Crystal record: TaNbPt8 (P4/m)

TaNbPt8 was modelled from TaPt4 (I4/m) by replacing 50% of the Ta by Nb in an ordered pattern.

We optimised the atoms and lattice with plane-wave r2SCAN in our DFT code, keeping the symmetry. For comparison we relaxed it with the hybrid HSE06 (our DFT code), PBEsol (our DFT code) and the hybrid HSEsol+SOC (our DFT code).

Computing times, on virtual CPUs of a shared AMD EPYC server
Method | k-points | One run
r2SCAN (our DFT code) | 8×5×5 | 52 s on 1 CPU
r2SCAN (VASP) | 8×5×5 | not given
PBEsol (our DFT code) | 8×5×5 | 36 s on 1 CPU
MS0 (VASP) | 8×5×5 | not given
r2SCAN+SOC (our DFT code) | 8×5×5 | 63 s on 2 CPUs
HSE06 (our DFT code) | 8×5×5 | 48 s on 8 CPUs
HSEsol+SOC (our DFT code) | 8×5×5 | 2.7 min on 16 CPUs
One run is the wall time to compute the 10-atom cell from scratch, at fixed geometry with those k-points, plus any analysis of its bands, orbitals and charges, which differs between methods.

HSE06 tends to make a metal's bands too wide and its moments too large, so a GGA is often nearer to measurement. HSEsol+SOC tends to make a metal's bands too wide and its moments too large, so a GGA is often nearer to measurement. HSEsol is HSE06's screened hybrid on PBEsol in place of PBE. The density of states is a broadened average over interpolated bands, and can be 20% or more from the value at the Fermi level itself.

Property | r2SCAN | HSE06 | PBEsol | HSEsol+SOC
Formation energy (eV/atom) | −0.578 | −0.661 | −0.553 | n/a
Volume per atom (Å³) | 15.60 | 15.46 | 15.34 | 15.11
Bulk modulus (GPa) | n/a | 275 | 283 | n/a
Density of states within 0.4 eV of E_F (states/eV per atom) | 0.94 | 0.72 | 0.99 | 0.66
Shear modulus (GPa) | n/a | 92 | 106 | n/a
Debye temperature from elasticity (K) | n/a | 291 | 311 | n/a

It has no band gap in r2SCAN, and the states at the Fermi level are mainly Pt d. It has none in HSE06 or HSEsol+SOC either.

At 0 K, r2SCAN finds no imaginary vibration at the zone centre.

The crystal is tetragonal (P4/m). Its primitive cell in extended XYZ format, in Å:
10
Lattice="0 0 -3.9264 0 6.3033 0 6.3033 0 0" pbc="T T T"
Nb 0 0 0
Ta 3.152 3.152 -1.963
Pt 2.513 1.286 0
Pt 5.654 4.432 -1.963
Pt 0.649 1.872 -1.963
Pt 3.791 5.017 0
Pt 1.286 3.791 0
Pt 4.432 0.649 -1.963
Pt 1.872 5.654 -1.963
Pt 5.017 2.513 0